Cr2Ir2CoNi (Pm)

This crystal was derived from CrIrNi (P21/m) by making a 1 + 1 superlattice of Ni and Co (010) planes (on the ordered crystal's own axes).

r2SCAN: meta-GGA DFT (VASP), gave the structure
PBEsol: plane-wave DFT (VASP), relaxed for itself
MACE-MPA-0: machine-learned potential, relaxed for itself

Computing times, on virtual CPUs of a shared Intel Xeon server
Method | k-points | One run
r2SCAN (VASP) | 10×11×11 | not given
r2SCAN (GPAW) | 10×11×11 | 22 min on 8 CPUs
PBEsol (VASP) | 10×11×11 | not given
MVS (VASP) | 10×11×11 | not given
MACE-MPA-0 | n/a | under 1 s on 1 CPU
PBEsol+DMFT (w2dynamics) | 8×8×8 | not given
One run is the wall time to compute the 6-atom cell from scratch, at fixed geometry with those k-points, plus any analysis of its bands, orbitals and charges, which differs between methods. DMFT's k-points and times are for primitive cells, which can have fewer atoms, and one run covers its bands and all the iterations of its loop.

The properties listed below are for a state with no moment on Co, Cr or Ni. The density of states is a broadened average over interpolated bands, and can be 20% or more from the value at the Fermi level itself.

The crystal is monoclinic, Pm (No. 6), with a = 4.453 Å, b = 4.130 Å, c = 4.479 Å, β = 119.7°. Its sites are Cr 1a (0.834, 0, 0.832), 1b (0.168, 1/2, 0.169); Co 1a (0.503, 0, 0.155); Ni 1b (0.498, 1/2, 0.844); Ir 1a (0.182, 0, 0.503), 1b (0.816, 1/2, 0.496).

Property | Method and value
Formation energy (eV/atom) | r2SCAN gives 0.027, PBEsol gives −0.143, MACE-MPA-0 gives −0.100
Volume per atom (Å³) | r2SCAN gives 11.93, PBEsol gives 11.80, MACE-MPA-0 gives 12.19
Bulk modulus (GPa) | MACE-MPA-0 gives 245
Density of states within 0.4 eV of E_F (states/eV per atom) | r2SCAN gives 0.94, PBEsol gives 0.98

It has no band gap in r2SCAN, and the states at the Fermi level are mainly Cr d, Co d and Ir d. Dynamical mean-field theory (PBEsol+DMFT in w2dynamics; U = 7.3 eV and J = 0.88 eV on Co d; U = 4.5 eV and J = 0.7 eV on Cr d; U = 8.5 eV and J = 0.93 eV on Ni d) describes the paramagnet at 600 K. Such results depend on U and J. The paramagnet is a Fermi liquid. It has a mass enhancement of 1.4 and no large unscreened d moment.

At 0 K, MACE-MPA-0 finds no imaginary vibration in a supercell of 48 atoms. In r2SCAN it is unstable against its elements.